Relaxed structures: Sr2AlSbO6

Hydrostatic pressure was applied to Sr2AlSbO6. The atoms and the lattice relaxed at each pressure.

Sr2AlSbO6 (Fm-3m), at 5 GPa, relaxed in PBE (Quantum ESPRESSO):
{"group": "Fm-3m", "cell": {"a": 7.789}, "sites": [["Al", "4b", 0, 0, 0.5], ["O", "24e", 0, 0, 0.2546], ["Sb", "4a", 0, 0, 0], ["Sr", "8c", 0.25, 0.25, 0.25]]}

Sr2AlSbO6 (Fm-3m), at 10 GPa, relaxed in PBE (Quantum ESPRESSO):
{"group": "Fm-3m", "cell": {"a": 7.72}, "sites": [["Al", "4b", 0, 0, 0.5], ["O", "24e", 0, 0, 0.255], ["Sb", "4a", 0, 0, 0], ["Sr", "8c", 0.25, 0.25, 0.25]]}

Sr2AlSbO6 (Fm-3m), at 15 GPa, relaxed in PBE (Quantum ESPRESSO):
{"group": "Fm-3m", "cell": {"a": 7.658}, "sites": [["Al", "4b", 0, 0, 0.5], ["O", "24e", 0, 0, 0.2554], ["Sb", "4a", 0, 0, 0], ["Sr", "8c", 0.25, 0.25, 0.25]]}

Sr2AlSbO6 (Fm-3m), at 20 GPa, relaxed in PBE (Quantum ESPRESSO):
{"group": "Fm-3m", "cell": {"a": 7.602}, "sites": [["Al", "4b", 0, 0, 0.5], ["O", "24e", 0, 0, 0.2557], ["Sb", "4a", 0, 0, 0], ["Sr", "8c", 0.25, 0.25, 0.25]]}
